Computed properties of SrYO4 (Cm)

This crystal was built from SrLaO4 (Cm) by replacing La by Y.

Method
Our DFT code relaxed the cell in PBEsol, with our DFT code's soft PAW datasets, plane waves to 420 eV, Gaussian smearing of 0.1 eV. A copy was also relaxed with the hybrid HSE06 (our DFT code) and the machine-learned potential MACE-MPA-0.

Computing times, on virtual CPUs of a shared AMD EPYC server
Method | k-points | One run
PBEsol (our DFT code) | 10×10×5 | 56 s on 1 CPU
r2SCAN (our DFT code) | 10×10×5 | 53 s on 1 CPU
TM (VASP) | 10×10×5 | not given
HSE06 (our DFT code) | 8×8×4 | 1.8 min on 2 CPUs
MACE-MPA-0 | n/a | under 1 s on 1 CPU
One run is the wall time to compute the 6-atom cell from scratch, at fixed geometry with those k-points, plus any analysis of its bands, orbitals and charges, which differs between methods.

HSE06 tends to make a metal's bands too wide and its moments too large, so a GGA is often nearer to measurement. The density of states is a broadened average over interpolated bands, and can be 20% or more from the value at the Fermi level itself. A review of the runs doubts the highest phonon at Γ, density of states and band gap from PBEsol (our DFT code), r2SCAN (our DFT code), TM (VASP) and HSE06 (our DFT code), as a missing or small moment may come from starting with too little spin, or none.

Structure
The crystal is monoclinic (Cm). Its primitive cell in JSON:
{"lattice_angstrom": [[0.3846, -1.9195, 3.3519], [0.3846, 1.9195, 3.3519], [-6.7128, 0.0, 0.023]], "species": ["O", "O", "O", "O", "Sr", "Y"], "fractional": [[0.0461, 0.0461, 0.3912], [0.3469, 0.3469, 0.106], [0.6079, 0.6079, 0.7467], [0.7736, 0.7736, 0.6487], [0.0042, 0.0042, 0.9951], [0.3796, 0.3796, 0.4272]]}

Properties
Property | PBEsol | HSE06 | MACE-MPA-0
Formation energy (eV/atom) | −2.400 | −2.261 | −2.533
Volume per atom (Å³) | 14.40 | 15.18 | 15.33
Bulk modulus (GPa) | 84 | n/a | 80
Density of states at E_F (states/eV per atom) | 0.98 | 0.34 | n/a
Shear modulus (GPa) | 25 | n/a | 30
Debye temperature from elasticity (K) | 321 | n/a | 352
Highest phonon at Γ (cm⁻¹) | 1035 | 1225 | 875

It has no band gap in PBEsol, and the states at the Fermi level are mainly O p. It has none in HSE06 either.

Stability
At 0 K, PBEsol finds no imaginary vibration at the zone centre, though HSE06 finds it unstable, with imaginary vibration at the zone centre (down to 191i cm⁻¹).